Relaxed structures: TiW3C2N2

In TiW3C2N2, one C atom in 8 (next to 6 W) was replaced by B, Si or P. All runs used one cell of 32 atoms, in which the atoms and the lattice relaxed.

B substituting for C (next to 6 W) in TiW3C2N2 (P3m1), 1 in 8, relaxed in PBEsol (VASP):
{"group": "P3m1", "cell": {"a": 5.776, "c": 11.242}, "sites": [["B", "1a", 0, 0, 0.2499], ["C", "1a", 0, 0, 0.7465], ["C", "3d", 0, 0.5, 0.7466], ["C", "3d", 0.0009, 0.5005, 0.25], ["N", "1a", 0, 0, 0.003], ["N", "1a", 0, 0, 0.4996], ["N", "3d", 0.5009, 0.0018, 0.5], ["N", "3d", 0.501, 0.0019, 0.003], ["Ti", "1c", "2/3", "1/3", 0.8748], ["Ti", "3d", 0.1665, 0.333, 0.8746], ["W", "1c", "2/3", "1/3", 0.1237], ["W", "1c", "2/3", "1/3", 0.3738], ["W", "1c", "2/3", "1/3", 0.6282], ["W", "3d", 0.1666, 0.3333, 0.6283], ["W", "3d", 0.1675, 0.335, 0.1229], ["W", "3d", 0.1675, 0.3351, 0.3748]]}

Si substituting for C (next to 6 W) in TiW3C2N2 (P3m1), 1 in 8, relaxed in PBEsol (VASP):
{"group": "P3m1", "cell": {"a": 5.825, "c": 11.347}, "sites": [["C", "1a", 0, 0, 0.7465], ["C", "3d", 0.0039, 0.502, 0.2505], ["C", "3d", 0.5003, 0.0007, 0.7464], ["N", "1a", 0, 0, 0.5025], ["N", "1a", 0, 0, 0.9998], ["N", "3d", 0.5024, 0.0048, 0.503], ["N", "3d", 0.5025, 0.0051, 0.0001], ["Si", "1a", 0, 0, 0.2494], ["Ti", "1c", "2/3", "1/3", 0.8737], ["Ti", "3d", 0.1657, 0.3315, 0.873], ["W", "1c", "2/3", "1/3", 0.1235], ["W", "1c", "2/3", "1/3", 0.3741], ["W", "1c", "2/3", "1/3", 0.6292], ["W", "3d", 0.1663, 0.3327, 0.6298], ["W", "3d", 0.1737, 0.3473, 0.1168], ["W", "3d", 0.1744, 0.3487, 0.3808]]}

P substituting for C (next to 6 W) in TiW3C2N2 (P3m1), 1 in 8, relaxed in PBEsol (VASP):
{"group": "P3m1", "cell": {"a": 5.821, "c": 11.32}, "sites": [["C", "1a", 0, 0, 0.7468], ["C", "3d", 0.0033, 0.5017, 0.2506], ["C", "3d", 0.5003, 0.0007, 0.7466], ["N", "1a", 0, 0, 0.0006], ["N", "1a", 0, 0, 0.5016], ["N", "3d", 0.5017, 0.0033, 0.5019], ["N", "3d", 0.5019, 0.0037, 0.0007], ["P", "1a", 0, 0, 0.2491], ["Ti", "1c", "2/3", "1/3", 0.8736], ["Ti", "3d", 0.166, 0.332, 0.8734], ["W", "1c", "2/3", "1/3", 0.1236], ["W", "1c", "2/3", "1/3", 0.3742], ["W", "1c", "2/3", "1/3", 0.6291], ["W", "3d", 0.1664, 0.3328, 0.6297], ["W", "3d", 0.1726, 0.3453, 0.1179], ["W", "3d", 0.1731, 0.3463, 0.3798]]}
